Relaxed structures: Rh2AgZn3

One point defect at a time was put into Rh2AgZn3: Ag-on-Zn antisite (next to 4 Ag, 4 Rh and 6 Zn); Rh vacancy; Ag-on-Rh antisite. The perfect cell has 24 atoms. Its lattice was held, and the atoms relaxed.

A neutral Ag-on-Zn antisite (next to 4 Ag, 4 Rh and 6 Zn) in Rh2AgZn3 (P4/mmm), 24-atom cell, relaxed in r2SCAN:
{"group": "I4mm", "cell": {"a": 6.124, "c": 17.918}, "sites": [["Ag", "2a", 0, 0, 0.332], ["Ag", "8c", 0.2401, 0.2401, 0.7483], ["Rh", "8c", 0.2475, 0.2475, 0.9203], ["Rh", "8c", 0.2485, 0.2485, 0.0826], ["Zn", "2a", 0, 0, 0.001], ["Zn", "2a", 0, 0, 0.1593], ["Zn", "2a", 0, 0, 0.4992], ["Zn", "2a", 0, 0, 0.6539], ["Zn", "2a", 0, 0, 0.8454], ["Zn", "4b", 0, 0.5, 0.0009], ["Zn", "4b", 0, 0.5, 0.1567], ["Zn", "4b", 0, 0.5, 0.3445]]}

A neutral Ag-on-Zn antisite (next to 4 Ag, 4 Rh and 6 Zn) in Rh2AgZn3 (P4/mmm), 24-atom cell, relaxed in PBEsol:
{"group": "I4mm", "cell": {"a": 6.093, "c": 17.8}, "sites": [["Ag", "2a", 0, 0, 0.332], ["Ag", "8c", 0.2404, 0.2404, 0.7484], ["Rh", "8c", 0.2476, 0.2476, 0.9201], ["Rh", "8c", 0.2484, 0.2484, 0.0827], ["Zn", "2a", 0, 0, 0.001], ["Zn", "2a", 0, 0, 0.1607], ["Zn", "2a", 0, 0, 0.4994], ["Zn", "2a", 0, 0, 0.6549], ["Zn", "2a", 0, 0, 0.8442], ["Zn", "4b", 0, 0.5, 0.0009], ["Zn", "4b", 0, 0.5, 0.1578], ["Zn", "4b", 0, 0.5, 0.3431]]}

A neutral Ag-on-Zn antisite (next to 4 Ag, 4 Rh and 6 Zn) in Rh2AgZn3 (P4/mmm), 24-atom cell, relaxed in r2SCAN+SOC:
{"group": "I4mm", "cell": {"a": 6.124, "c": 17.916}, "sites": [["Ag", "2a", 0, 0, 0.3319], ["Ag", "8c", 0.2401, 0.2401, 0.7483], ["Rh", "8c", 0.2474, 0.2474, 0.9203], ["Rh", "8c", 0.2485, 0.2485, 0.0826], ["Zn", "2a", 0, 0, 0.001], ["Zn", "2a", 0, 0, 0.1595], ["Zn", "2a", 0, 0, 0.4992], ["Zn", "2a", 0, 0, 0.654], ["Zn", "2a", 0, 0, 0.8453], ["Zn", "4b", 0, 0.5, 0.0009], ["Zn", "4b", 0, 0.5, 0.1568], ["Zn", "4b", 0, 0.5, 0.3444]]}

A neutral Rh vacancy in Rh2AgZn3 (P4/mmm), 24-atom cell, relaxed in r2SCAN:
{"group": "I4mm", "cell": {"a": 6.124, "c": 17.918}, "sites": [["Ag", "2a", 0, 0, 0.5015], ["Ag", "2a", 0, 0, 0.9983], ["Ag", "4b", 0, 0.5, 0.0014], ["Rh", "2a", 0, 0, 0.332], ["Rh", "2a", 0, 0, 0.6663], ["Rh", "2a", 0, 0, 0.8299], ["Rh", "4b", 0, 0.5, 0.1684], ["Rh", "4b", 0, 0.5, 0.3303], ["Zn", "8c", 0.2394, 0.2394, 0.0959], ["Zn", "8c", 0.2466, 0.2466, 0.2488], ["Zn", "8c", 0.2487, 0.2487, 0.9062]]}

A neutral Rh vacancy in Rh2AgZn3 (P4/mmm), 24-atom cell, relaxed in PBEsol:
{"group": "I4mm", "cell": {"a": 6.093, "c": 17.8}, "sites": [["Ag", "2a", 0, 0, 0.5018], ["Ag", "2a", 0, 0, 0.998], ["Ag", "4b", 0, 0.5, 0.0015], ["Rh", "2a", 0, 0, 0.3328], ["Rh", "2a", 0, 0, 0.6664], ["Rh", "2a", 0, 0, 0.8294], ["Rh", "4b", 0, 0.5, 0.1684], ["Rh", "4b", 0, 0.5, 0.3304], ["Zn", "8c", 0.2392, 0.2392, 0.0949], ["Zn", "8c", 0.2453, 0.2453, 0.2486], ["Zn", "8c", 0.2483, 0.2483, 0.9074]]}

A neutral Rh vacancy in Rh2AgZn3 (P4/mmm), 24-atom cell, relaxed in r2SCAN+SOC:
{"group": "I4mm", "cell": {"a": 6.124, "c": 17.916}, "sites": [["Ag", "2a", 0, 0, 0.5016], ["Ag", "2a", 0, 0, 0.9983], ["Ag", "4b", 0, 0.5, 0.0015], ["Rh", "2a", 0, 0, 0.3319], ["Rh", "2a", 0, 0, 0.6663], ["Rh", "2a", 0, 0, 0.8299], ["Rh", "4b", 0, 0.5, 0.1684], ["Rh", "4b", 0, 0.5, 0.3304], ["Zn", "8c", 0.2393, 0.2393, 0.0959], ["Zn", "8c", 0.2467, 0.2467, 0.2488], ["Zn", "8c", 0.2487, 0.2487, 0.9063]]}

A neutral Ag-on-Rh antisite in Rh2AgZn3 (P4/mmm), 24-atom cell, relaxed in r2SCAN:
{"group": "I4mm", "cell": {"a": 6.124, "c": 17.918}, "sites": [["Ag", "2a", 0, 0, 0.001], ["Ag", "2a", 0, 0, 0.1694], ["Ag", "2a", 0, 0, 0.4968], ["Ag", "4b", 0, 0.5, 0.4998], ["Rh", "2a", 0, 0, 0.3304], ["Rh", "2a", 0, 0, 0.6689], ["Rh", "2a", 0, 0, 0.8343], ["Rh", "4b", 0, 0.5, 0.1675], ["Rh", "4b", 0, 0.5, 0.332], ["Zn", "8c", 0.2429, 0.2429, 0.5909], ["Zn", "8c", 0.2442, 0.2442, 0.7519], ["Zn", "8c", 0.2497, 0.2497, 0.4074]]}

A neutral Ag-on-Rh antisite in Rh2AgZn3 (P4/mmm), 24-atom cell, relaxed in PBEsol:
{"group": "I4mm", "cell": {"a": 6.093, "c": 17.8}, "sites": [["Ag", "2a", 0, 0, 0.0009], ["Ag", "2a", 0, 0, 0.1692], ["Ag", "2a", 0, 0, 0.497], ["Ag", "4b", 0, 0.5, 0.4998], ["Rh", "2a", 0, 0, 0.3308], ["Rh", "2a", 0, 0, 0.6687], ["Rh", "2a", 0, 0, 0.8341], ["Rh", "4b", 0, 0.5, 0.1675], ["Rh", "4b", 0, 0.5, 0.3321], ["Zn", "8c", 0.2436, 0.2436, 0.5901], ["Zn", "8c", 0.2448, 0.2448, 0.7518], ["Zn", "8c", 0.2499, 0.2499, 0.4083]]}

A neutral Ag-on-Rh antisite in Rh2AgZn3 (P4/mmm), 24-atom cell, relaxed in r2SCAN+SOC:
{"group": "I4mm", "cell": {"a": 6.124, "c": 17.916}, "sites": [["Ag", "2a", 0, 0, 0.0009], ["Ag", "2a", 0, 0, 0.1694], ["Ag", "2a", 0, 0, 0.4968], ["Ag", "4b", 0, 0.5, 0.4998], ["Rh", "2a", 0, 0, 0.3304], ["Rh", "2a", 0, 0, 0.6688], ["Rh", "2a", 0, 0, 0.8343], ["Rh", "4b", 0, 0.5, 0.1675], ["Rh", "4b", 0, 0.5, 0.332], ["Zn", "8c", 0.243, 0.243, 0.5908], ["Zn", "8c", 0.2442, 0.2442, 0.7519], ["Zn", "8c", 0.2497, 0.2497, 0.4074]]}
